Computed properties of BeCaSnSiP4 (I-4)

This crystal was built from BeCdSn2P4 (I-4) by replacing 50% of the Sn by Si in an ordered pattern, then replacing Cd by Ca.

Method
Our DFT code relaxed the cell in r2SCAN, with our DFT code's soft PAW datasets, plane waves to 500 eV, Gaussian smearing of 0.02 eV. That geometry also served for the hybrid HSE06 (our DFT code). A copy was also relaxed with PBEsol (our DFT code).

Computing times, on virtual CPUs of a shared AMD EPYC server
Method | k-points | One run
r2SCAN (our DFT code) | 6×6×6 | 63 s on 1 CPU
PBEsol (our DFT code) | 6×6×6 | 41 s on 1 CPU
GLLB-SC (GPAW) | 6×6×6 | not given
MGGAC (VASP) | 6×6×6 | not given
HISS (our DFT code) | 4×4×4 | 66 s on 1 CPU
HSE06 (our DFT code) | 4×4×4 | 63 s on 1 CPU
One run is the wall time to compute the 8-atom cell from scratch, at fixed geometry with those k-points, plus any analysis of its bands, orbitals and charges, which differs between methods.

The formation energy's elemental references include orthorhombic P.

Properties
Property | Method and value
Band gap (eV) | r2SCAN gives 1.34, HSE06 gives 1.80, PBEsol gives 0.93
Formation energy (eV/atom) | r2SCAN gives −0.330, PBEsol gives −0.252
Volume per atom (Å³) | r2SCAN gives 22.23, PBEsol gives 21.81
Mean static permittivity | r2SCAN gives 12.4
Bulk modulus (GPa) | PBEsol gives 67
Harmonic-mean electron mass (m_e) | r2SCAN gives 0.328, PBEsol gives 0.303

In r2SCAN the gap is indirect; the valence edge is mainly P p; the conduction edge is mainly P p and Sn s.

Stability
At 0 K, r2SCAN finds no imaginary vibration at the zone centre.

Structure
The crystal is tetragonal (I-4). Its primitive cell in POSCAR format:
BeCaSnSiP4
1.0
-2.7725 2.7725 5.7834
2.7725 -2.7725 5.7834
2.7725 2.7725 -5.7834
Be P Ca Si Sn
1 4 1 1 1
Direct
0 0 0
0.6634 0.1628 0.0267
0.8372 0.8639 0.5006
0.1361 0.6367 0.9733
0.3633 0.3366 0.4994
0.25 0.75 0.5
0.5 0.5 0
0.75 0.25 0.5

Ca has 4 P at 2.70 Å; Be has 4 P at 2.28 Å; Si has 4 P at 2.28 Å.